Ga4Al3N7 (R3m)

Ga4Al3N7 was derived from Ga4Al3Sb7 (R3m; itself made from GaSb by substitution) by replacing Sb by N.

We optimised the atoms and lattice with plane-wave PBEsol in VASP, keeping the symmetry. We then ran rSCAN (VASP) on the result. For comparison we relaxed it with the machine-learned potential PET-OMat-S.

Computing times, on virtual CPUs of a shared server
Method | k-points | One run
PBEsol (VASP) | 9×9×9 | 2.8 min on 4 CPUs
rSCAN (VASP) | 9×9×9 | 14 min on 6 CPUs
PET-OMat-S | n/a | under 1 s on 1 CPU
One run is the wall time to compute the 14-atom cell from scratch, at fixed geometry with those k-points, plus any analysis of its bands, orbitals and charges, which differs between methods.

Trigonal, R3m (No. 160, hexagonal axes), with a = 3.144 Å, c = 53.901 Å
Al 3a (0, 0, 0.4286), 3a (0, 0, 0.5720), 3a (0, 0, 0.2852)
Ga 3a (0, 0, 0.9993), 3a (0, 0, 0.7144), 3a (0, 0, 0.1427), 3a (0, 0, 0.8578)
N 3a (0, 0, 0.6784), 3a (0, 0, 0.3936), 3a (0, 0, 0.1063), 3a (0, 0, 0.8217), 3a (0, 0, 0.5369), 3a (0, 0, 0.2500), 3a (0, 0, 0.9630)

Property | PBEsol | PET-OMat-S | rSCAN
Band gap (eV) | 2.42 | n/a | 2.95
Formation energy (eV/atom) | −0.992 | −0.909 | n/a
Volume per atom (Å³) | 10.99 | 11.28 | n/a
Bulk modulus (GPa) | n/a | 177 | n/a
Harmonic-mean electron mass (m_e) | 0.219 | n/a | 0.236
Harmonic-mean hole mass (m_e) | 0.70 | n/a | 0.72

In PBEsol the gap is direct; the valence edge is mainly N p; the conduction edge is mainly N s and Ga s.

The measured band gap is 4.4 eV (Whale et al., 2018; on samples of about this composition whose sites are disordered), while PBEsol gives 2.42 eV.

At 0 K, PET-OMat-S finds no imaginary vibration in a supercell of 56 atoms.